Relaxed structures: Cs2AgSbCl6

In Cs2AgSbCl6, every Sb atom was replaced by As, In or Bi. Each began in the structure of Cs2AgSbCl6, and the atoms and the lattice relaxed within its symmetry.

Cs2AgSbCl6 (Fm-3m), relaxed in MS-B86bl (VASP):
{"group": "Fm-3m", "cell": {"a": 10.955}, "sites": [["Ag", "4b", 0, 0, 0.5], ["Cl", "24e", 0, 0, 0.2447], ["Cs", "8c", 0.25, 0.25, 0.25], ["Sb", "4a", 0, 0, 0]]}

Cs2AgSbCl6 (Fm-3m), relaxed in vdW-DF-cx (SIESTA):
{"group": "Fm-3m", "cell": {"a": 10.669}, "sites": [["Ag", "4b", 0, 0, 0.5], ["Cl", "24e", 0, 0, 0.2501], ["Cs", "8c", 0.25, 0.25, 0.25], ["Sb", "4a", 0, 0, 0]]}

Cs2AgAsCl6 (Fm-3m), relaxed in PBEsol (VASP):
{"group": "Fm-3m", "cell": {"a": 10.289}, "sites": [["Ag", "4b", 0, 0, 0.5], ["As", "4a", 0, 0, 0], ["Cl", "24e", 0, 0, 0.2428], ["Cs", "8c", 0.25, 0.25, 0.25]]}

Cs2AgAsCl6 (Fm-3m), relaxed in MS-B86bl (VASP):
{"group": "Fm-3m", "cell": {"a": 10.682}, "sites": [["Ag", "4b", 0, 0, 0.5], ["As", "4a", 0, 0, 0], ["Cl", "24e", 0, 0, 0.2376], ["Cs", "8c", 0.25, 0.25, 0.25]]}

Cs2AgAsCl6 (Fm-3m), relaxed in vdW-DF-cx (SIESTA):
{"group": "Fm-3m", "cell": {"a": 10.392}, "sites": [["Ag", "4b", 0, 0, 0.5], ["As", "4a", 0, 0, 0], ["Cl", "24e", 0, 0, 0.2434], ["Cs", "8c", 0.25, 0.25, 0.25]]}

Cs2AgInCl6 (Fm-3m), relaxed in MS-B86bl (VASP):
{"group": "Fm-3m", "cell": {"a": 10.779}, "sites": [["Ag", "4b", 0, 0, 0.5], ["Cl", "24e", 0, 0, 0.2384], ["Cs", "8c", 0.25, 0.25, 0.25], ["In", "4a", 0, 0, 0]]}

Cs2AgInCl6 (Fm-3m), relaxed in vdW-DF-cx (SIESTA):
{"group": "Fm-3m", "cell": {"a": 10.477}, "sites": [["Ag", "4b", 0, 0, 0.5], ["Cl", "24e", 0, 0, 0.244], ["Cs", "8c", 0.25, 0.25, 0.25], ["In", "4a", 0, 0, 0]]}

Cs2AgBiCl6 (Fm-3m), relaxed in MS-B86bl (VASP):
{"group": "Fm-3m", "cell": {"a": 11.067}, "sites": [["Ag", "4b", 0, 0, 0.5], ["Bi", "4a", 0, 0, 0], ["Cl", "24e", 0, 0, 0.2474], ["Cs", "8c", 0.25, 0.25, 0.25]]}

Cs2AgBiCl6 (Fm-3m), relaxed in vdW-DF-cx (SIESTA):
{"group": "Fm-3m", "cell": {"a": 10.773}, "sites": [["Ag", "4b", 0, 0, 0.5], ["Bi", "4a", 0, 0, 0], ["Cl", "24e", 0, 0, 0.2526], ["Cs", "8c", 0.25, 0.25, 0.25]]}

Cs2AgAsCl6 (Fm-3m), held on the lattice of Cs2AgSbCl6, relaxed in PBEsol (VASP):
{"group": "Fm-3m", "cell": {"a": 10.566}, "sites": [["Ag", "4b", 0, 0, 0.5], ["As", "4a", 0, 0, 0], ["Cl", "24e", 0, 0, 0.2398], ["Cs", "8c", 0.25, 0.25, 0.25]]}

Cs2AgAsCl6 (Fm-3m), held on the lattice of Cs2AgSbCl6, relaxed in MS-B86bl (VASP):
{"group": "Fm-3m", "cell": {"a": 10.96}, "sites": [["Ag", "4b", 0, 0, 0.5], ["As", "4a", 0, 0, 0], ["Cl", "24e", 0, 0, 0.2336], ["Cs", "8c", 0.25, 0.25, 0.25]]}

Cs2AgAsCl6 (Fm-3m), held on the lattice of Cs2AgSbCl6, relaxed in vdW-DF-cx (SIESTA):
{"group": "Fm-3m", "cell": {"a": 10.67}, "sites": [["Ag", "4b", 0, 0, 0.5], ["As", "4a", 0, 0, 0], ["Cl", "24e", 0, 0, 0.2408], ["Cs", "8c", 0.25, 0.25, 0.25]]}
